Relaxed structures: Fe2CoNi

In Fe2CoNi, every Co atom was replaced by Mn or Pt. Each began in the structure of Fe2CoNi, and the atoms and the lattice relaxed within its symmetry.

Fe2CoNi (I4/mmm), spin-polarized, relaxed in PBE (VASP):
{"group": "I4/mmm", "cell": {"a": 3.639, "c": 6.843}, "sites": [["Co", "2b", 0, 0, 0.5], ["Fe", "4d", 0, 0.5, 0.25], ["Ni", "2a", 0, 0, 0]]}

Fe2PtNi (I4/mmm), spin-polarized, relaxed in PBE (VASP):
{"group": "I4/mmm", "cell": {"a": 3.691, "c": 7.452}, "sites": [["Fe", "4d", 0, 0.5, 0.25], ["Ni", "2a", 0, 0, 0], ["Pt", "2b", 0, 0, 0.5]]}

Fe2PtNi (I4/mmm), held on the lattice of Fe2CoNi, spin-polarized, relaxed in PBEsol (Quantum ESPRESSO):
{"group": "I4/mmm", "cell": {"a": 3.553, "c": 6.848}, "sites": [["Fe", "4d", 0, 0.5, 0.25], ["Ni", "2a", 0, 0, 0], ["Pt", "2b", 0, 0, 0.5]]}

Fe2PtNi (I4/mmm), held on the lattice of Fe2CoNi, spin-polarized, relaxed in PBE (VASP):
{"group": "I4/mmm", "cell": {"a": 3.639, "c": 6.843}, "sites": [["Fe", "4d", 0, 0.5, 0.25], ["Ni", "2a", 0, 0, 0], ["Pt", "2b", 0, 0, 0.5]]}
